Relaxed structures: GeSe

Sheets with different numbers of (100) layers were taken from layered GeSe, stacked as in the bulk. Each sheet stands free in vacuum, and its atoms and in-plane lattice relaxed.

GeSe (Pnma), relaxed in rev-vdW-DF2 (VASP):
{"group": "Pnma", "cell": {"a": 11.075, "b": 3.898, "c": 4.372}, "sites": [["Ge", "4c", 0.1256, 0.25, 0.1117], ["Se", "4c", 0.1448, 0.75, 0.5068]]}

A sheet of GeSe (Pnma), 1 layer, relaxed in rev-vdW-DF2 (VASP):
4
Lattice="4.2415 0 0 0 3.9579 0 0 0 15.7573" pbc="T T F"
Se 2.196 2.968 6.584
Ge 0.426 0.989 6.655
Ge 2.547 2.968 9.102
Se 0.075 0.989 9.173

A sheet of GeSe (Pnma), 3 layers, relaxed in rev-vdW-DF2 (VASP):
12
Lattice="4.3334 0 0 0 3.9166 0 0 0 26.8313" pbc="T T F"
Ge 0.455 0.979 6.581
Se 2.204 2.937 6.671
Se 0.043 0.979 9.097
Ge 2.63 2.937 9.211
Ge 1.704 0.979 12.043
Se 4.309 2.937 12.247
Se 2.142 0.979 14.584
Ge 3.87 2.937 14.788
Ge 0.463 0.979 17.62
Se 2.21 2.937 17.735
Se 0.038 0.979 20.16
Ge 2.622 2.937 20.25

A sheet of GeSe (Pnma), 4 layers, relaxed in rev-vdW-DF2 (VASP):
16
Lattice="4.3479 0 0 0 3.9092 0 0 0 32.3683" pbc="T T F"
Ge 0.434 0.977 6.594
Se 2.184 2.932 6.69
Se 0.017 0.977 9.109
Ge 2.616 2.932 9.229
Ge 1.684 0.977 12.05
Se 4.307 2.932 12.263
Se 2.136 0.977 14.593
Ge 3.863 2.932 14.808
Ge 0.485 0.977 17.56
Se 2.212 2.932 17.775
Se 0.041 0.977 20.105
Ge 2.663 2.932 20.318
Ge 1.732 0.977 23.139
Se 4.331 2.932 23.26
Se 2.164 0.977 25.679
Ge 3.914 2.932 25.774
